Relaxed structures: TaPt

Films of TaPt were cut with (001), (100) or (110) faces. Each has the bulk's composition, and bare surfaces. Indices refer to the conventional cell of the ordered crystal (Pmma). On the hexagonal axes of the simpler crystal in which Ta and Pt aren't told apart, (001) is of the type {10-10}, (100) is of the type {0001} and (110) is of the type {11-22}. The in-plane lattice was held at the bulk's, and all atoms relaxed.

The (001) surface of TaPt (Pmma), 10.0 Å film, relaxed in r2SCAN:
8
Lattice="4.6479 0 0 0 2.7828 0 0 0 21.1611" pbc="T T F"
Ta 3.486 0 6.624
Pt 1.162 1.391 7.175
Pt 3.486 1.391 8.964
Ta 1.162 0 9.651
Ta 3.486 0 11.51
Pt 1.162 1.391 12.197
Pt 3.486 1.391 13.986
Ta 1.162 0 14.537

The (001) surface of TaPt (Pmma), 10.0 Å film, relaxed in PBEsol:
8
Lattice="4.6186 0 0 0 2.7734 0 0 0 21.1611" pbc="T T F"
Ta 3.464 0 6.638
Pt 1.155 1.387 7.2
Pt 3.464 1.387 8.974
Ta 1.155 0 9.661
Ta 3.464 0 11.5
Pt 1.155 1.387 12.187
Pt 3.464 1.387 13.962
Ta 1.155 0 14.524

The (001) surface of TaPt (Pmma), 10.0 Å film, relaxed in r2SCAN+rVV10:
8
Lattice="4.6331 0 0 0 2.7746 0 0 0 21.1611" pbc="T T F"
Ta 3.475 0 6.628
Pt 1.158 1.387 7.189
Pt 3.475 1.387 8.969
Ta 1.158 0 9.656
Ta 3.475 0 11.505
Pt 1.158 1.387 12.192
Pt 3.475 1.387 13.972
Ta 1.158 0 14.533

The (100) surface of TaPt (Pmma), 11.5 Å film, relaxed in r2SCAN:
10
Lattice="2.7828 0 0 0 5.0049 0 0 0 22.2379" pbc="T T F"
Pt 1.391 1.526 6.472
Ta 0 4.071 6.548
Ta 0 0.952 8.737
Pt 1.391 3.42 8.837
Pt 1.391 1.644 11.119
Ta 0 4.161 11.119
Pt 1.391 3.42 13.401
Ta 0 0.952 13.501
Ta 0 4.071 15.69
Pt 1.391 1.526 15.765

The (100) surface of TaPt (Pmma), 11.5 Å film, relaxed in PBEsol:
10
Lattice="2.7734 0 0 0 4.9784 0 0 0 22.2379" pbc="T T F"
Pt 1.387 1.52 6.505
Ta 0 4.053 6.572
Ta 0 0.941 8.759
Pt 1.387 3.398 8.85
Pt 1.387 1.64 11.119
Ta 0 4.141 11.119
Pt 1.387 3.398 13.388
Ta 0 0.941 13.479
Pt 1.387 1.52 15.732
Ta 0 4.053 15.666

The (100) surface of TaPt (Pmma), 11.5 Å film, relaxed in r2SCAN+rVV10:
10
Lattice="2.7746 0 0 0 4.9883 0 0 0 22.2379" pbc="T T F"
Pt 1.387 1.522 6.488
Ta 0 4.056 6.553
Ta 0 0.947 8.75
Pt 1.387 3.408 8.841
Pt 1.387 1.643 11.119
Ta 0 4.147 11.119
Pt 1.387 3.408 13.397
Ta 0 0.947 13.488
Pt 1.387 1.522 15.749
Ta 0 4.056 15.685

The (110) surface of TaPt (Pmma), 9.5 Å film, relaxed in r2SCAN:
16
Lattice="5.4173 0 0 0 5.0049 0 0 0 21.322" pbc="T T F"
Pt 1.534 3.602 6.589
Ta 4.344 4.205 6.711
Ta 2.202 1.138 7.522
Pt 4.962 1.632 7.563
Pt 3.174 3.395 8.895
Ta 0.515 4.177 8.955
Ta 3.81 0.894 9.917
Pt 1.159 1.667 10.049
Pt 4.583 3.338 11.273
Ta 1.932 4.111 11.405
Ta 5.227 0.828 12.367
Pt 2.568 1.61 12.427
Pt 0.78 3.373 13.759
Ta 3.54 3.867 13.8
Ta 1.398 0.8 14.611
Pt 4.208 1.403 14.733

The (110) surface of TaPt (Pmma), 9.5 Å film, relaxed in PBEsol:
16
Lattice="5.3873 0 0 0 4.9784 0 0 0 21.322" pbc="T T F"
Pt 1.509 3.522 6.606
Ta 4.283 4.157 6.706
Ta 2.2 1.081 7.557
Pt 4.93 1.596 7.581
Pt 3.145 3.365 8.899
Ta 0.486 4.131 8.941
Ta 3.811 0.884 9.961
Pt 1.153 1.646 10.052
Pt 4.557 3.332 11.27
Ta 1.899 4.095 11.361
Ta 5.224 0.847 12.381
Pt 2.565 1.614 12.423
Pt 0.781 3.383 13.741
Ta 3.51 3.898 13.765
Ta 1.427 0.821 14.616
Pt 4.201 1.456 14.716

The (110) surface of TaPt (Pmma), 9.5 Å film, relaxed in r2SCAN+rVV10:
16
Lattice="5.4003 0 0 0 4.9883 0 0 0 21.322" pbc="T T F"
Pt 1.533 3.583 6.598
Ta 4.329 4.187 6.712
Ta 2.206 1.128 7.529
Pt 4.953 1.624 7.576
Pt 3.164 3.382 8.899
Ta 0.512 4.16 8.957
Ta 3.8 0.889 9.926
Pt 1.154 1.661 10.051
Pt 4.57 3.327 11.271
Ta 1.925 4.099 11.396
Ta 5.212 0.829 12.364
Pt 2.56 1.606 12.423
Pt 0.771 3.364 13.746
Ta 3.518 3.86 13.793
Ta 1.395 0.802 14.61
Pt 4.191 1.405 14.724
